Relaxed structures: Nb3Bi

In Nb3Bi, every Nb atom was replaced by Ti, Mo or Hf. Each began in the structure of Nb3Bi, and the atoms and the lattice relaxed within its symmetry.

Nb3Bi (Pm-3n), relaxed in LDA (ABINIT):
{"group": "Pm-3n", "cell": {"a": 5.278}, "sites": [["Bi", "2a", 0, 0, 0], ["Nb", "6c", 0, 0.5, 0.25]]}

Nb3Bi (Pm-3n), relaxed in r2SCAN+rVV10 (VASP):
{"group": "Pm-3n", "cell": {"a": 5.339}, "sites": [["Bi", "2a", 0, 0, 0], ["Nb", "6c", 0, 0.5, 0.25]]}

Nb3Bi (Pm-3n), relaxed in SCAN+rVV10 (VASP):
{"group": "Pm-3n", "cell": {"a": 5.323}, "sites": [["Bi", "2a", 0, 0, 0], ["Nb", "6c", 0, 0.5, 0.25]]}

Nb3Bi (Pm-3n), relaxed in WC (SIESTA):
{"group": "Pm-3n", "cell": {"a": 5.343}, "sites": [["Bi", "2a", 0, 0, 0], ["Nb", "6c", 0, 0.5, 0.25]]}

Ti3Bi (Pm-3n), relaxed in LDA (ABINIT):
{"group": "Pm-3n", "cell": {"a": 5.183}, "sites": [["Bi", "2a", 0, 0, 0], ["Ti", "6c", 0, 0.5, 0.25]]}

Ti3Bi (Pm-3n), relaxed in r2SCAN+rVV10 (VASP):
{"group": "Pm-3n", "cell": {"a": 5.275}, "sites": [["Bi", "2a", 0, 0, 0], ["Ti", "6c", 0, 0.5, 0.25]]}

Ti3Bi (Pm-3n), relaxed in SCAN+rVV10 (VASP):
{"group": "Pm-3n", "cell": {"a": 5.256}, "sites": [["Bi", "2a", 0, 0, 0], ["Ti", "6c", 0, 0.5, 0.25]]}

Ti3Bi (Pm-3n), relaxed in WC (SIESTA):
{"group": "Pm-3n", "cell": {"a": 5.26}, "sites": [["Bi", "2a", 0, 0, 0], ["Ti", "6c", 0, 0.5, 0.25]]}

Mo3Bi (Pm-3n), relaxed in r2SCAN (VASP):
{"group": "Pm-3n", "cell": {"a": 5.177}, "sites": [["Bi", "2a", 0, 0, 0], ["Mo", "6c", 0, 0.5, 0.25]]}

Mo3Bi (Pm-3n), relaxed in PBEsol (VASP):
{"group": "Pm-3n", "cell": {"a": 5.143}, "sites": [["Bi", "2a", 0, 0, 0], ["Mo", "6c", 0, 0.5, 0.25]]}

Mo3Bi (Pm-3n), relaxed in LDA (ABINIT):
{"group": "Pm-3n", "cell": {"a": 5.114}, "sites": [["Bi", "2a", 0, 0, 0], ["Mo", "6c", 0, 0.5, 0.25]]}

Mo3Bi (Pm-3n), relaxed in r2SCAN+rVV10 (VASP):
{"group": "Pm-3n", "cell": {"a": 5.165}, "sites": [["Bi", "2a", 0, 0, 0], ["Mo", "6c", 0, 0.5, 0.25]]}

Mo3Bi (Pm-3n), relaxed in SCAN+rVV10 (VASP):
{"group": "Pm-3n", "cell": {"a": 5.151}, "sites": [["Bi", "2a", 0, 0, 0], ["Mo", "6c", 0, 0.5, 0.25]]}

Mo3Bi (Pm-3n), relaxed in WC (SIESTA):
{"group": "Pm-3n", "cell": {"a": 5.179}, "sites": [["Bi", "2a", 0, 0, 0], ["Mo", "6c", 0, 0.5, 0.25]]}

Hf3Bi (Pm-3n), relaxed in PBEsol (VASP):
{"group": "Pm-3n", "cell": {"a": 5.581}, "sites": [["Bi", "2a", 0, 0, 0], ["Hf", "6c", 0, 0.5, 0.25]]}

Hf3Bi (Pm-3n), relaxed in LDA (ABINIT):
{"group": "Pm-3n", "cell": {"a": 5.511}, "sites": [["Bi", "2a", 0, 0, 0], ["Hf", "6c", 0, 0.5, 0.25]]}

Hf3Bi (Pm-3n), relaxed in r2SCAN+rVV10 (VASP):
{"group": "Pm-3n", "cell": {"a": 5.609}, "sites": [["Bi", "2a", 0, 0, 0], ["Hf", "6c", 0, 0.5, 0.25]]}

Hf3Bi (Pm-3n), relaxed in SCAN+rVV10 (VASP):
{"group": "Pm-3n", "cell": {"a": 5.569}, "sites": [["Bi", "2a", 0, 0, 0], ["Hf", "6c", 0, 0.5, 0.25]]}

Hf3Bi (Pm-3n), relaxed in WC (SIESTA):
{"group": "Pm-3n", "cell": {"a": 5.603}, "sites": [["Bi", "2a", 0, 0, 0], ["Hf", "6c", 0, 0.5, 0.25]]}

Hf3Bi (Pm-3n), held on the lattice of Nb3Bi, relaxed in r2SCAN (VASP):
{"group": "Pm-3n", "cell": {"a": 5.352}, "sites": [["Bi", "2a", 0, 0, 0], ["Hf", "6c", 0, 0.5, 0.25]]}

Hf3Bi (Pm-3n), held on the lattice of Nb3Bi, relaxed in PBEsol (VASP):
{"group": "Pm-3n", "cell": {"a": 5.306}, "sites": [["Bi", "2a", 0, 0, 0], ["Hf", "6c", 0, 0.5, 0.25]]}

Hf3Bi (Pm-3n), held on the lattice of Nb3Bi, relaxed in LDA (ABINIT):
{"group": "Pm-3n", "cell": {"a": 5.278}, "sites": [["Bi", "2a", 0, 0, 0], ["Hf", "6c", 0, 0.5, 0.25]]}

Hf3Bi (Pm-3n), held on the lattice of Nb3Bi, relaxed in r2SCAN+rVV10 (VASP):
{"group": "Pm-3n", "cell": {"a": 5.339}, "sites": [["Bi", "2a", 0, 0, 0], ["Hf", "6c", 0, 0.5, 0.25]]}

Hf3Bi (Pm-3n), held on the lattice of Nb3Bi, relaxed in SCAN+rVV10 (VASP):
{"group": "Pm-3n", "cell": {"a": 5.323}, "sites": [["Bi", "2a", 0, 0, 0], ["Hf", "6c", 0, 0.5, 0.25]]}

Hf3Bi (Pm-3n), held on the lattice of Nb3Bi, relaxed in WC (SIESTA):
{"group": "Pm-3n", "cell": {"a": 5.343}, "sites": [["Bi", "2a", 0, 0, 0], ["Hf", "6c", 0, 0.5, 0.25]]}
